Crystal record: W7Ru (P-4m2)

This crystal was derived from W7Mo (P-4m2; itself made from W by substitution) by replacing Mo by Ru.

How was it computed?
Structure relaxed by PBEsol in the program Quantum ESPRESSO. Relaxed separately: the machine-learned potential PET-OMat-S and rVV10 (VASP).

Computing times, on virtual CPUs of a shared server
Method | k-points | One run
PBEsol (Quantum ESPRESSO) | 7×7×7 | 2.7 min on 8 CPUs
rVV10 (VASP) | 7×7×7 | not given
PET-OMat-S | n/a | under 1 s on 1 CPU
One run is the wall time to compute the 8-atom cell from scratch, at fixed geometry with those k-points, plus any analysis of its bands, orbitals and charges, which differs between methods.

The density of states is a broadened average over interpolated bands, and can be 20% or more from the value at the Fermi level itself. In a related crystal, the density of states at E_F still moved on a denser k-mesh.

Where are the atoms?
The crystal is tetragonal (P-4m2). Its primitive cell in extended XYZ format, in Å:
8
Lattice="4.9943 0 0 0 4.9943 0 0 0 5.0248" pbc="T T T"
Ru 0 0 2.512
W 0 0 0
W 1.253 2.497 3.794
W 3.741 2.497 3.794
W 2.497 3.741 1.23
W 2.497 1.253 1.23
W 2.497 0 3.746
W 0 2.497 1.278

What does the calculation predict?
Property | PBEsol | PET-OMat-S | rVV10
Formation energy (eV/atom) | 0.147 | 0.159 | 0.148
Volume per atom (Å³) | 15.67 | 16.17 | 16.52
Bulk modulus (GPa) | n/a | 278 | n/a
Density of states at E_F (states/eV per atom) | 0.69 | n/a | 0.73

It has no band gap in PBEsol, and the states at the Fermi level are mainly W d and Ru d.

What is known of its stability?
At 0 K, PET-OMat-S finds no imaginary vibration in a supercell of 64 atoms. In PBEsol it is unstable against its elements.